Hexagonal TiNb2AlC2 from first principles

TiNb2AlC2 was built from TiMo2AlC2 (P63/mmc) by replacing Mo by Nb.

Method
We optimised the atoms and lattice with plane-wave r2SCAN in our DFT code, keeping the symmetry. For comparison we relaxed it with PBEsol (our DFT code).

Computing times, on virtual CPUs of a shared AMD EPYC server
Method | k-points | One run
r2SCAN (our DFT code) | 12×12×2 | 48 s on 1 CPU
PBEsol (our DFT code) | 12×12×2 | 29 s on 1 CPU
LAK (VASP) | 12×12×2 | not given
HSE06 (our DFT code) | 11×11×2 | 46 s on 6 CPUs
HISS (our DFT code) | 11×11×2 | 1.8 min on 6 CPUs
One run is the wall time to compute the 12-atom cell from scratch, at fixed geometry with those k-points, plus any analysis of its bands, orbitals and charges, which differs between methods.

The formation energy's elemental references include diamond-cubic C. The resistivity is only the part that phonons cause in a perfect, ordered crystal, by the Boltzmann equation with harmonic phonons and no thermal expansion. In tests, half of 74 compounds measured 1.1 to 2 times r2SCAN's value, or 1.2 to 2.1 times PBEsol's, in part from their defects. A quarter measured more, carbides often several times as much, and a few about a third less than was computed. The mean over directions is the inverse of the mean conductivity, and is near a polycrystal's value.

Structure
data_TiNb2AlC2
_symmetry_space_group_name_H-M 'P63/mmc'
_symmetry_Int_Tables_number 194
_cell_length_a 3.097
_cell_length_b 3.097
_cell_length_c 18.888
_cell_angle_alpha 90
_cell_angle_beta 90
_cell_angle_gamma 120
loop_
_atom_site_label
_atom_site_fract_x
_atom_site_fract_y
_atom_site_fract_z
C1 0.6667 0.3333 0.0672
Al1 0 0 0.25
Ti1 0 0 0
Nb1 0.3333 0.6667 0.1311

Properties
Property | Method and value
Formation energy (eV/atom) | r2SCAN gives −0.797, PBEsol gives −0.735
Volume per atom (Å³) | r2SCAN gives 13.07, PBEsol gives 12.83
Resistivity from phonons at 300 K (mean over directions), in μΩ cm | r2SCAN gives 20.9, PBEsol gives 20.6
Bulk modulus (GPa) | PBEsol gives 202

It has no band gap in r2SCAN, and the states at the Fermi level are mainly Nb d and Ti d. It has none in HSE06 or HISS either.

Stability
At 0 K, r2SCAN finds no imaginary vibration in a supercell of 600 atoms.